Relaxed structures: Pd3Au2CuSn6

In Pd3Au2CuSn6, every Pd atom was replaced by Ni, In or Pt. Each began in the structure of Pd3Au2CuSn6, and the atoms and the lattice relaxed within its symmetry.

Pd3Au2CuSn6 (P-3m1), relaxed in rSCAN (VASP):
{"group": "P-3m1", "cell": {"a": 4.135, "c": 16.7}, "sites": [["Au", "2c", 0, 0, 0.3292], ["Cu", "1a", 0, 0, 0], ["Pd", "1b", 0, 0, 0.5], ["Pd", "2c", 0, 0, 0.1576], ["Sn", "2d", "1/3", "2/3", 0.2385], ["Sn", "2d", "1/3", "2/3", 0.5803], ["Sn", "2d", "1/3", "2/3", 0.923]]}

Pd3Au2CuSn6 (P-3m1), relaxed in revPBE (SIESTA):
{"group": "P-3m1", "cell": {"a": 4.237, "c": 17.019}, "sites": [["Au", "2c", 0, 0, 0.329], ["Cu", "1a", 0, 0, 0], ["Pd", "1b", 0, 0, 0.5], ["Pd", "2c", 0, 0, 0.1574], ["Sn", "2d", "1/3", "2/3", 0.2379], ["Sn", "2d", "1/3", "2/3", 0.5803], ["Sn", "2d", "1/3", "2/3", 0.9225]]}

Ni3Au2CuSn6 (P-3m1), relaxed in revPBE (SIESTA):
{"group": "P-3m1", "cell": {"a": 4.152, "c": 16.008}, "sites": [["Au", "2c", 0, 0, 0.3292], ["Cu", "1a", 0, 0, 0], ["Ni", "1b", 0, 0, 0.5], ["Ni", "2c", 0, 0, 0.1585], ["Sn", "2d", "1/3", "2/3", 0.229], ["Sn", "2d", "1/3", "2/3", 0.5719], ["Sn", "2d", "1/3", "2/3", 0.9161]]}

In3Au2CuSn6 (P-3m1), unstable to distortion according to a learned potential, relaxed in revPBE (SIESTA):
{"group": "P-3m1", "cell": {"a": 4.551, "c": 18.318}, "sites": [["Au", "2c", 0, 0, 0.3265], ["Cu", "1a", 0, 0, 0], ["In", "1b", 0, 0, 0.5], ["In", "2c", 0, 0, 0.1579], ["Sn", "2d", "1/3", "2/3", 0.2621], ["Sn", "2d", "1/3", "2/3", 0.6076], ["Sn", "2d", "1/3", "2/3", 0.9449]]}

Pt3Au2CuSn6 (P-3m1), relaxed in rSCAN (VASP):
{"group": "P-3m1", "cell": {"a": 4.177, "c": 16.525}, "sites": [["Au", "2c", 0, 0, 0.3291], ["Cu", "1a", 0, 0, 0], ["Pt", "1b", 0, 0, 0.5], ["Pt", "2c", 0, 0, 0.1577], ["Sn", "2d", "1/3", "2/3", 0.2361], ["Sn", "2d", "1/3", "2/3", 0.5783], ["Sn", "2d", "1/3", "2/3", 0.9207]]}

Pt3Au2CuSn6 (P-3m1), relaxed in revPBE (SIESTA):
{"group": "P-3m1", "cell": {"a": 4.264, "c": 16.788}, "sites": [["Au", "2c", 0, 0, 0.3289], ["Cu", "1a", 0, 0, 0], ["Pt", "1b", 0, 0, 0.5], ["Pt", "2c", 0, 0, 0.1573], ["Sn", "2d", "1/3", "2/3", 0.2357], ["Sn", "2d", "1/3", "2/3", 0.578], ["Sn", "2d", "1/3", "2/3", 0.9204]]}

In3Au2CuSn6 (P-3m1), held on the lattice of Pd3Au2CuSn6, relaxed in PBE (VASP):
{"group": "P-3m1", "cell": {"a": 4.192, "c": 16.863}, "sites": [["Au", "2c", 0, 0, 0.3281], ["Cu", "1a", 0, 0, 0], ["In", "1b", 0, 0, 0.5], ["In", "2c", 0, 0, 0.1578], ["Sn", "2d", "1/3", "2/3", 0.2537], ["Sn", "2d", "1/3", "2/3", 0.5965], ["Sn", "2d", "1/3", "2/3", 0.9388]]}

In3Au2CuSn6 (P-3m1), held on the lattice of Pd3Au2CuSn6, relaxed in revPBE (SIESTA):
{"group": "P-3m1", "cell": {"a": 4.237, "c": 17.016}, "sites": [["Au", "2c", 0, 0, 0.3284], ["Cu", "1a", 0, 0, 0], ["In", "1b", 0, 0, 0.5], ["In", "2c", 0, 0, 0.1582], ["Sn", "2d", "1/3", "2/3", 0.2543], ["Sn", "2d", "1/3", "2/3", 0.5967], ["Sn", "2d", "1/3", "2/3", 0.9387]]}
